Crystal record: TaWIrPt5 (Amm2)

TaWIrPt5 was derived from TaWIrCo5 (Amm2; itself made from TaCo3 by substitution) by replacing Co by Pt.

How was it computed?
Structure relaxed by r2SCAN in our DFT code. Relaxed separately: the hybrid HSE06 (our DFT code) and PBEsol (our DFT code).

Computing times, on virtual CPUs of a shared AMD EPYC server
Method | k-points | One run
r2SCAN (our DFT code) | 9×8×8 | 2.3 min on 1 CPU
PBEsol (our DFT code) | 9×8×8 | 88 s on 1 CPU
r2SCAN+rVV10 (our DFT code) | 9×8×8 | 94 s on 1 CPU
HSE06 (our DFT code) | 7×7×7 | 65 s on 8 CPUs
RPA@r2SCAN (VASP) | n/a | not given
One run is the wall time to compute the 8-atom cell from scratch, at fixed geometry with those k-points, plus any analysis of its bands, orbitals and charges, which differs between methods. The RPA's time for a cell covers about twenty starts of its program, on the primitive cell and several k-meshes, which count as one run.

HSE06 tends to make a metal's bands too wide and its moments too large, so a GGA is often nearer to measurement. The density of states is a broadened average over interpolated bands, and can be 20% or more from the value at the Fermi level itself.

Where are the atoms?
data_TaWIrPt5
_symmetry_space_group_name_H-M 'Amm2'
_symmetry_Int_Tables_number 38
_cell_length_a 4.581
_cell_length_b 5.53
_cell_length_c 9.665
_cell_angle_alpha 90
_cell_angle_beta 90
_cell_angle_gamma 90
loop_
_atom_site_label
_atom_site_fract_x
_atom_site_fract_y
_atom_site_fract_z
Pt1 0 0 0.8293
Pt2 0 0.2504 0.0817
Pt3 0.5 0.2433 0.4175
Ta1 0.5 0 0.67
W1 0 0 0.3278
Ir1 0.5 0 0.1745

What is known of its stability?
At 0 K, PBEsol finds no imaginary vibration at the zone centre. The RPA's numerical error is about 5 meV per atom in a crystal with a clear gap and 15 in one without, or at times three times that, so it doesn't resolve smaller differences. In RPA@r2SCAN (VASP), at the r2SCAN geometry, this crystal's formation energy from the elements is −0.468 eV/atom.

What does the calculation predict?
Property | r2SCAN | HSE06 | PBEsol
Formation energy (eV/atom) | −0.465 | −0.544 | −0.464
Volume per atom (Å³) | 15.30 | 15.16 | 15.10
Bulk modulus (GPa) | 302 | 311 | 311
Density of states at E_F (states/eV per atom) | 0.58 | 0.38 | 0.64
Shear modulus (GPa) | 110 | 117 | 115
Debye temperature from elasticity (K) | 310 | 318 | 315

It has no band gap in r2SCAN. It has none in HSE06 either.